Relaxed structures: Ga2AlInO6

In Ga2AlInO6, one Ga atom in 8 (site 2 of 2) was replaced by Si or Cd. All runs used one cell of 40 atoms, in which the atoms and the lattice relaxed.

Ga2AlInO6 (R3), relaxed in PBEsol (VASP):
{"group": "R3", "cell": {"a": 5.078, "c": 13.639}, "sites": [["Al", "3a", 0, 0, 0.1509], ["Ga", "3a", 0, 0, 0.3604], ["Ga", "3a", 0, 0, 0.8516], ["In", "3a", 0, 0, 0.6379], ["O", "9b", 0.0067, 0.6842, 0.7537], ["O", "9b", 0.0619, 0.3675, 0.9127]]}

Si substituting for Ga (site 2 of 2) in Ga2AlInO6 (R3), 1 in 8, relaxed in PBEsol (VASP):
{"group": "R3", "cell": {"a": 10.181, "c": 13.586}, "sites": [["Al", "3a", 0, 0, 0.1488], ["Al", "9b", 0.0049, 0.5032, 0.1497], ["Ga", "3a", 0, 0, 0.8508], ["Ga", "9b", 0.0016, 0.5023, 0.3613], ["Ga", "9b", 0.0064, 0.508, 0.8558], ["In", "3a", 0, 0, 0.6358], ["In", "9b", 0.0045, 0.4989, 0.638], ["O", "9b", 0.0017, 0.155, 0.4129], ["O", "9b", 0.0081, 0.8681, 0.2523], ["O", "9b", 0.0102, 0.1732, 0.089], ["O", "9b", 0.0104, 0.6763, 0.0901], ["O", "9b", 0.0137, 0.3146, 0.5748], ["O", "9b", 0.0162, 0.817, 0.581], ["O", "9b", 0.1651, 0.0069, 0.7522], ["O", "9b", 0.1823, 0.7004, 0.5801], ["Si", "3a", 0, 0, 0.3532]]}

Cd substituting for Ga (site 2 of 2) in Ga2AlInO6 (R3), 1 in 8, spin-polarized, relaxed in PBEsol (VASP):
{"group": "R3", "cell": {"a": 10.22, "c": 13.799}, "sites": [["Al", "3a", 0, 0, 0.1494], ["Al", "9b", 0.1689, 0.3385, 0.4859], ["Cd", "3a", 0, 0, 0.3674], ["Ga", "3a", 0, 0, 0.852], ["Ga", "9b", 0.0002, 0.4984, 0.3612], ["Ga", "9b", 0.1641, 0.3351, 0.1859], ["In", "3a", 0, 0, 0.6396], ["In", "9b", 0.0014, 0.5031, 0.6393], ["O", "9b", 0.0062, 0.1679, 0.0853], ["O", "9b", 0.0072, 0.6677, 0.0839], ["O", "9b", 0.0109, 0.3633, 0.2506], ["O", "9b", 0.0114, 0.8575, 0.2381], ["O", "9b", 0.0174, 0.8221, 0.5761], ["O", "9b", 0.1423, 0.4678, 0.091], ["O", "9b", 0.1576, 0.0009, 0.7547], ["O", "9b", 0.1804, 0.6971, 0.5786]]}
